Relaxed structures: Ga4Te2SeS

One point defect at a time was put into Ga4Te2SeS: Ga-on-Te antisite (site 1 of 2); H interstitial. The perfect cell has 32 atoms. Its lattice was held, and the atoms relaxed.

A neutral Ga-on-Te antisite (site 1 of 2) in Ga4Te2SeS (P3m1), 32-atom cell, relaxed in PBE+D3(BJ) (GPAW):
{"group": "P3m1", "cell": {"a": 7.794, "c": 16.127}, "sites": [["Ga", "1a", 0, 0, 0.4235], ["Ga", "1a", 0, 0, 0.5748], ["Ga", "1b", "1/3", "2/3", 0.0732], ["Ga", "1b", "1/3", "2/3", 0.3225], ["Ga", "1b", "1/3", "2/3", 0.9205], ["Ga", "3d", 0.0031, 0.5016, 0.5745], ["Ga", "3d", 0.0236, 0.5118, 0.4211], ["Ga", "3d", 0.334, 0.167, 0.9219], ["Ga", "3d", 0.3343, 0.1672, 0.0755], ["S", "1a", 0, 0, 0.8636], ["S", "3d", 0.5003, 0.0005, 0.8627], ["Se", "1a", 0, 0, 0.1439], ["Se", "3d", 0.0039, 0.5019, 0.1459], ["Te", "1b", "1/3", "2/3", 0.6615], ["Te", "3d", 0.3333, 0.1667, 0.6588], ["Te", "3d", 0.3356, 0.1678, 0.3402]]}

A neutral H interstitial in Ga4Te2SeS (P3m1), 32-atom cell, relaxed in PBE+D3(BJ) (GPAW):
33
Lattice="7.7936 0 0 -3.8968 6.7495 0 0 0 16.1267" pbc="T T T"
H 2.042 1.071 0.075
Ga 3.372 0.303 0.918
Ga -1.897 3.345 1.197
Ga 1.993 3.444 1.281
Ga 3.859 6.676 1.281
Se 1.829 5.693 2.25
Se 0.04 2.227 2.32
Se 3.939 2.272 2.335
Se -1.946 5.577 2.335
Te 2.007 3.347 5.528
Te -3.843 6.712 5.528
Te 0.063 6.713 5.53
Te -1.885 3.338 5.56
Ga 0.075 2.207 6.909
Ga 3.947 2.211 6.905
Ga -1.89 5.6 6.905
Ga 2.008 5.59 6.909
Ga 0.079 2.204 9.355
Ga 3.957 2.21 9.351
Ga -1.884 5.593 9.351
Ga 2.022 5.582 9.356
Te -1.879 3.335 10.704
Te 2.018 3.336 10.732
Te -3.828 6.708 10.732
Te 0.07 6.709 10.718
S 0.12 2.18 13.925
S 4.035 2.176 13.896
S -1.815 5.542 13.896
S 2.162 5.501 13.903
Ga 0.247 6.607 14.768
Ga 2.085 3.205 14.94
Ga -1.836 3.31 14.851
Ga -3.682 6.716 14.94
